Computed properties of Ga2AlBi3 (Pmm2)

This crystal was derived from Ga2AlSb3 (Pmm2; itself made from GaSb by substitution) by replacing Sb by Bi.

The geometry is from r2SCAN (our DFT code, 500 eV cutoff) under symmetry constraints. Values from PBEsol (our DFT code) follow a separate relaxation.

Computing times, on virtual CPUs of a shared AMD EPYC server
Method | k-points | One run
r2SCAN (our DFT code) | 7×3×5 | 2.4 min on 1 CPU
PBEsol (our DFT code) | 7×3×5 | 94 s on 1 CPU
r2SCAN+rVV10 (VASP) | 7×3×5 | not given
MGGAC (VASP) | 7×3×5 | not given
HSE06 (our DFT code) | 7×3×5 | 81 s on 8 CPUs
One run is the wall time to compute the 12-atom cell from scratch, at fixed geometry with those k-points, plus any analysis of its bands, orbitals and charges, which differs between methods.

For the thermal conductivity, force constants were fitted to randomly displaced supercells, with k-meshes of their own, for the phonons' Boltzmann equation with three-phonon, four-phonon and isotope scattering. The crystal is perfect, ordered and at its 0 K volume, and conduction and scattering by electrons are left out. With r2SCAN or PBEsol, half of about 90 measured crystals came within a fifth and nine in ten within a factor of 2, not counting the softest and most anharmonic, for which no value is given. Where a gap was too narrow for Born charges, long-range dipole forces are left out, which in tests changed a value by up to about 10%. A random alloy can conduct several times less than an ordered one, and tens of times less if its masses differ widely. A learned potential lacks long-range dipole forces, and is typically 10 to 25% from DFT.

The crystal is orthorhombic (Pmm2). Its primitive cell in POSCAR format:
Ga2AlBi3
1.0
4.5029 0 0
0 13.4988 0
0 0 6.3475
Al Ga Bi
2 4 6
Direct
0 0.3331 0.9995
0 0.6669 0.9995
0.5 0.166 0.4999
0 0 0.0006
0.5 0.834 0.4999
0.5 0.5 0.4998
0.5 0.3331 0.7491
0 0.1661 0.2505
0.5 0 0.7512
0 0.8339 0.2505
0.5 0.6669 0.7491
0 0.5 0.2505

Method | Formation energy (eV/atom) | Volume per atom (Å³) | Mean lattice thermal conductivity at 300 K (W/(m K)) | Bulk modulus (GPa)
r2SCAN | −0.013 | 32.15 | 17.9 | n/a
PBEsol | 0.075 | 31.87 | 11.4 | 42

It has no band gap in r2SCAN, and the states at the Fermi level are mainly Bi p. It has none in HSE06 either.

At 0 K, r2SCAN finds no imaginary vibration at the zone centre.